Relaxed structures: LaYZnAl

One point defect at a time was put into LaYZnAl: Al-on-Y antisite; La vacancy. The perfect cell has 32 atoms. Its lattice was held, and the atoms relaxed.

LaYZnAl (F-43m), relaxed in LDA (CP2K):
{"group": "F-43m", "cell": {"a": 7.242}, "sites": [["Al", "4c", 0.25, 0.25, 0.25], ["La", "4a", 0, 0, 0], ["Y", "4b", 0, 0, 0.5], ["Zn", "4d", 0.25, 0.25, 0.75]]}

A neutral Al-on-Y antisite in LaYZnAl (F-43m), 32-atom cell, relaxed in r2SCAN (our DFT code):
{"group": "F-43m", "cell": {"a": 14.797}, "sites": [["Al", "4d", 0.25, 0.25, 0.75], ["Al", "16e", 0.1271, 0.1271, 0.8729], ["Al", "16e", 0.1273, 0.1273, 0.3727], ["La", "4a", 0, 0, 0], ["La", "4b", 0, 0, 0.5], ["La", "24g", 0.0107, 0.25, 0.75], ["Y", "4c", 0.25, 0.25, 0.25], ["Y", "24f", 0, 0, 0.2489], ["Zn", "16e", 0.1263, 0.1263, 0.6263], ["Zn", "16e", 0.1276, 0.1276, 0.1276]]}

A neutral Al-on-Y antisite in LaYZnAl (F-43m), 32-atom cell, relaxed in PBEsol (our DFT code):
{"group": "F-43m", "cell": {"a": 14.595}, "sites": [["Al", "4d", 0.25, 0.25, 0.75], ["Al", "16e", 0.1271, 0.1271, 0.3729], ["Al", "16e", 0.1273, 0.1273, 0.8727], ["La", "4a", 0, 0, 0], ["La", "4b", 0, 0, 0.5], ["La", "24g", 0.0098, 0.25, 0.75], ["Y", "4c", 0.25, 0.25, 0.25], ["Y", "24f", 0, 0, 0.2493], ["Zn", "16e", 0.1263, 0.1263, 0.6263], ["Zn", "16e", 0.1279, 0.1279, 0.1279]]}

A neutral Al-on-Y antisite in LaYZnAl (F-43m), 32-atom cell, relaxed in LDA (CP2K):
{"group": "F-43m", "cell": {"a": 14.484}, "sites": [["Al", "4d", 0.25, 0.25, 0.75], ["Al", "16e", 0.1264, 0.1264, 0.8736], ["Al", "16e", 0.1273, 0.1273, 0.3727], ["La", "4a", 0, 0, 0], ["La", "4b", 0, 0, 0.5], ["La", "24g", 0.0112, 0.25, 0.75], ["Y", "4c", 0.25, 0.25, 0.25], ["Y", "24f", 0, 0, 0.2493], ["Zn", "16e", 0.125, 0.125, 0.625], ["Zn", "16e", 0.1285, 0.1285, 0.1285]]}

A neutral La vacancy in LaYZnAl (F-43m), 32-atom cell, relaxed in r2SCAN (our DFT code):
{"group": "F-43m", "cell": {"a": 14.797}, "sites": [["Al", "16e", 0.1068, 0.1068, 0.8932], ["Al", "16e", 0.1249, 0.1249, 0.3751], ["La", "4b", 0, 0, 0.5], ["La", "24g", 0.0001, 0.25, 0.75], ["Y", "4c", 0.25, 0.25, 0.25], ["Y", "4d", 0.25, 0.25, 0.75], ["Y", "24f", 0, 0, 0.253], ["Zn", "16e", 0.0809, 0.0809, 0.0809], ["Zn", "16e", 0.124, 0.124, 0.624]]}

A neutral La vacancy in LaYZnAl (F-43m), 32-atom cell, relaxed in PBEsol (our DFT code):
{"group": "F-43m", "cell": {"a": 14.595}, "sites": [["Al", "16e", 0.1081, 0.1081, 0.8919], ["Al", "16e", 0.1243, 0.1243, 0.3757], ["La", "4b", 0, 0, 0.5], ["La", "24g", 0.0011, 0.25, 0.25], ["Y", "4c", 0.25, 0.25, 0.25], ["Y", "4d", 0.25, 0.25, 0.75], ["Y", "24f", 0, 0, 0.2534], ["Zn", "16e", 0.0834, 0.0834, 0.0834], ["Zn", "16e", 0.1233, 0.1233, 0.6233]]}

A neutral La vacancy in LaYZnAl (F-43m), 32-atom cell, relaxed in LDA (CP2K):
{"group": "F-43m", "cell": {"a": 14.484}, "sites": [["Al", "16e", 0.1057, 0.1057, 0.8943], ["Al", "16e", 0.1246, 0.1246, 0.3754], ["La", "4b", 0, 0, 0.5], ["La", "24g", 0.0002, 0.25, 0.25], ["Y", "4c", 0.25, 0.25, 0.25], ["Y", "4d", 0.25, 0.25, 0.75], ["Y", "24f", 0, 0, 0.253], ["Zn", "16e", 0.0833, 0.0833, 0.0833], ["Zn", "16e", 0.1231, 0.1231, 0.6231]]}
